MgHgZn2Se4 (P3m1)

This crystal was built from MgHgZn2S4 (P3m1; itself made from ZnS by substitution) by replacing S by Se.

Our DFT code relaxed the cell in r2SCAN, with our DFT code's soft PAW datasets, plane waves to 500 eV, Gaussian smearing of 0.02 eV. That geometry also served for the hybrid HSE06 (our DFT code).

Computing times, on virtual CPUs of a shared AMD EPYC server
Method | k-points | One run
r2SCAN (our DFT code) | 8×8×2 | 66 s on 1 CPU
GLLB-SC (GPAW) | 8×8×2 | not given
TASK (GPAW) | 8×8×2 | not given
ωB97X (VASP) | 5×5×1 | not given
HSE06 (our DFT code) | 6×6×2 | 1.9 min on 2 CPUs
One run is the wall time to compute the 8-atom cell from scratch, at fixed geometry with those k-points, plus any analysis of its bands, orbitals and charges, which differs between methods. Semilocal runs correct the energies, forces and stresses of HSE06 (our DFT code) for a coarse k-mesh, and a single run's time leaves them out.

Spin-orbit coupling is left out of the properties listed below, though the crystal holds Hg. For the thermal conductivity, force constants were fitted to randomly displaced supercells, with k-meshes of their own, for the phonons' Boltzmann equation with three-phonon, four-phonon and isotope scattering. The crystal is perfect, ordered and at its 0 K volume, and conduction and scattering by electrons are left out. With r2SCAN or PBEsol, half of about 90 measured crystals came within a fifth and nine in ten within a factor of 2, not counting the softest and most anharmonic, for which no value is given. Heat that tunnels between modes is added, by Wigner's formula. A random alloy can conduct several times less than an ordered one, and tens of times less if its masses differ widely. A learned potential lacks long-range dipole forces, and is typically 10 to 25% from DFT. The HSE06 k-mesh is coarse, which can put its gap about 0.05 eV off.

Trigonal, P3m1 (No. 156), with a = 4.128 Å, c = 13.674 Å
Mg 1a (0, 0, 0.7398)
Se 1a (0, 0, 0.9278), 1c (2/3, 1/3, 0.4391), 1b (1/3, 2/3, 0.6743), 1b (1/3, 2/3, 0.2037)
Zn 1c (2/3, 1/3, 0.2592), 1b (1/3, 2/3, 0.4952)
Hg 1b (1/3, 2/3, 0.0109)

Method | Band gap (eV) | Formation energy (eV/atom) | Volume per atom (Å³) | Mean lattice thermal conductivity at 300 K (W/(m K))
r2SCAN | 0.89 | −0.826 | 25.22 | 2.74
HSE06 | 1.35 | n/a | n/a | n/a

In r2SCAN the gap is direct; the valence edge is mainly Se p; the conduction edge is mainly Hg s, Zn s and Se s. ωB97X typically makes a semiconductor's gap 4.2 eV too wide. The hybrid ωB97X in the program VASP disagrees on the band gap, giving 5.54 eV. Local-orbital LDA in the program CP2K disagrees on the band gap, giving 0.31 eV.

At 0 K, r2SCAN finds no imaginary vibration at the zone centre.